Relaxed structures: YFe3Ni2

One point defect at a time was put into YFe3Ni2: Y-on-Fe antisite; Y vacancy. The perfect cell has 36 atoms. Its lattice was held, and the atoms relaxed.

YFe3Ni2 (P6/mmm), spin-polarized, relaxed in r2SCAN:
{"group": "P6/mmm", "cell": {"a": 4.938, "c": 4.079}, "sites": [["Fe", "3g", 0, 0.5, 0.5], ["Ni", "2c", "1/3", "2/3", 0], ["Y", "1a", 0, 0, 0]]}

YFe3Ni2 (P6/mmm), spin-polarized, relaxed in r2SCAN+rVV10:
{"group": "P6/mmm", "cell": {"a": 4.919, "c": 4.065}, "sites": [["Fe", "3g", 0, 0.5, 0.5], ["Ni", "2c", "1/3", "2/3", 0], ["Y", "1a", 0, 0, 0]]}

A neutral Y-on-Fe antisite in YFe3Ni2 (P6/mmm), 36-atom cell, spin-polarized, relaxed in r2SCAN:
{"group": "Cmmm", "cell": {"a": 8.554, "b": 14.815, "c": 8.158}, "sites": [["Fe", "2b", 0, 0.5, 0], ["Fe", "4e", 0.25, 0.25, 0], ["Fe", "4f", 0.25, 0.25, 0.5], ["Fe", "4i", 0, 0.1673, 0], ["Fe", "4j", 0, 0.1748, 0.5], ["Fe", "8p", 0.2489, 0.085, 0], ["Fe", "8q", 0.2257, 0.0857, 0.5], ["Ni", "8o", 0.1881, 0.5, 0.243], ["Ni", "16r", 0.1693, 0.167, 0.2479], ["Y", "2c", 0, 0.5, 0.5], ["Y", "4k", 0, 0, 0.245], ["Y", "8n", 0, 0.3309, 0.2338]]}

A neutral Y-on-Fe antisite in YFe3Ni2 (P6/mmm), 36-atom cell, spin-polarized, relaxed in PBEsol:
{"group": "Cmmm", "cell": {"a": 8.343, "b": 14.45, "c": 8.082}, "sites": [["Fe", "2b", 0, 0.5, 0], ["Fe", "4e", 0.25, 0.25, 0], ["Fe", "4f", 0.25, 0.25, 0.5], ["Fe", "4i", 0, 0.1665, 0], ["Fe", "4j", 0, 0.1717, 0.5], ["Fe", "8p", 0.2497, 0.4149, 0], ["Fe", "8q", 0.2273, 0.0855, 0.5], ["Ni", "8o", 0.1848, 0.5, 0.2438], ["Ni", "16r", 0.1724, 0.1655, 0.2483], ["Y", "2c", 0, 0.5, 0.5], ["Y", "4k", 0, 0, 0.2455], ["Y", "8n", 0, 0.3293, 0.2347]]}

A neutral Y-on-Fe antisite in YFe3Ni2 (P6/mmm), 36-atom cell, spin-polarized, relaxed in r2SCAN+rVV10:
{"group": "Cmmm", "cell": {"a": 8.52, "b": 14.757, "c": 8.13}, "sites": [["Fe", "2d", 0, 0, 0.5], ["Fe", "4e", 0.25, 0.25, 0], ["Fe", "4f", 0.25, 0.25, 0.5], ["Fe", "4i", 0, 0.3252, 0], ["Fe", "4j", 0, 0.3327, 0.5], ["Fe", "8p", 0.2259, 0.4144, 0], ["Fe", "8q", 0.249, 0.4151, 0.5], ["Ni", "8o", 0.1878, 0, 0.2568], ["Ni", "16r", 0.169, 0.3331, 0.252], ["Y", "2a", 0, 0, 0], ["Y", "4l", 0, 0.5, 0.255], ["Y", "8n", 0, 0.169, 0.266]]}

A neutral Y vacancy in YFe3Ni2 (P6/mmm), 36-atom cell, spin-polarized, relaxed in r2SCAN:
{"group": "P6/mmm", "cell": {"a": 8.554, "c": 8.158}, "sites": [["Fe", "6i", 0, 0.5, 0.238], ["Fe", "12o", 0.1666, 0.3332, 0.2511], ["Ni", "6j", 0, 0.2928, 0], ["Ni", "6k", 0, 0.3397, 0.5], ["Y", "1b", 0, 0, 0.5], ["Y", "2c", "1/3", "2/3", 0], ["Y", "2d", "1/3", "2/3", 0.5]]}

A neutral Y vacancy in YFe3Ni2 (P6/mmm), 36-atom cell, spin-polarized, relaxed in PBEsol:
{"group": "P6/mmm", "cell": {"a": 8.343, "c": 8.082}, "sites": [["Fe", "6i", 0, 0.5, 0.2398], ["Fe", "12o", 0.1664, 0.3328, 0.2515], ["Ni", "6j", 0, 0.2979, 0], ["Ni", "6k", 0, 0.3406, 0.5], ["Y", "1b", 0, 0, 0.5], ["Y", "2c", "1/3", "2/3", 0], ["Y", "2d", "1/3", "2/3", 0.5]]}

A neutral Y vacancy in YFe3Ni2 (P6/mmm), 36-atom cell, spin-polarized, relaxed in r2SCAN+rVV10:
{"group": "P6/mmm", "cell": {"a": 8.52, "c": 8.13}, "sites": [["Fe", "6i", 0, 0.5, 0.2376], ["Fe", "12o", 0.1666, 0.3331, 0.2513], ["Ni", "6j", 0, 0.2927, 0], ["Ni", "6k", 0, 0.3399, 0.5], ["Y", "1b", 0, 0, 0.5], ["Y", "2c", "1/3", "2/3", 0], ["Y", "2d", "1/3", "2/3", 0.5]]}
